Relaxed structures: UNi2In

Films of UNi2In with (110) faces were cut to different thicknesses. Each has the bulk's composition, and bare surfaces. The in-plane lattice was held at the bulk's, and all atoms relaxed.

The (110) surface of UNi2In (Fm-3m), 4.5 Å film, spin-polarized, relaxed in LDA:
8
Lattice="6.3221 0 0 0 4.4704 0 0 0 15.2557" pbc="T T F"
In 0 2.235 6.435
U 3.161 2.235 6.48
Ni 1.417 0 6.762
Ni 4.905 0 6.762
Ni 1.744 2.235 8.494
Ni 4.578 2.235 8.494
U 0 0 8.776
In 3.161 0 8.821

The (110) surface of UNi2In (Fm-3m), 6.8 Å film, spin-polarized, relaxed in LDA:
12
Lattice="6.3221 0 0 0 4.4704 0 0 0 17.5113" pbc="T T F"
In 0 2.235 6.492
U 3.161 2.235 6.485
Ni 1.393 0 6.731
Ni 4.929 0 6.731
U 0 0 8.756
In 3.161 0 8.756
Ni 1.778 2.235 8.756
Ni 4.544 2.235 8.756
Ni 1.393 0 10.78
Ni 4.929 0 10.78
In 0 2.235 11.019
U 3.161 2.235 11.026

The (110) surface of UNi2In (Fm-3m), 9.0 Å film, spin-polarized, relaxed in LDA:
16
Lattice="6.3221 0 0 0 4.4704 0 0 0 19.767" pbc="T T F"
U 3.161 2.235 6.449
In 0 2.235 6.466
Ni 1.42 0 6.762
Ni 4.902 0 6.762
Ni 1.728 2.235 8.607
Ni 4.594 2.235 8.607
U 0 0 8.81
In 3.161 0 8.791
In 0 2.235 10.976
U 3.161 2.235 10.957
Ni 1.433 0 11.16
Ni 4.889 0 11.16
Ni 1.741 2.235 13.005
Ni 4.581 2.235 13.005
U 0 0 13.318
In 3.161 0 13.301
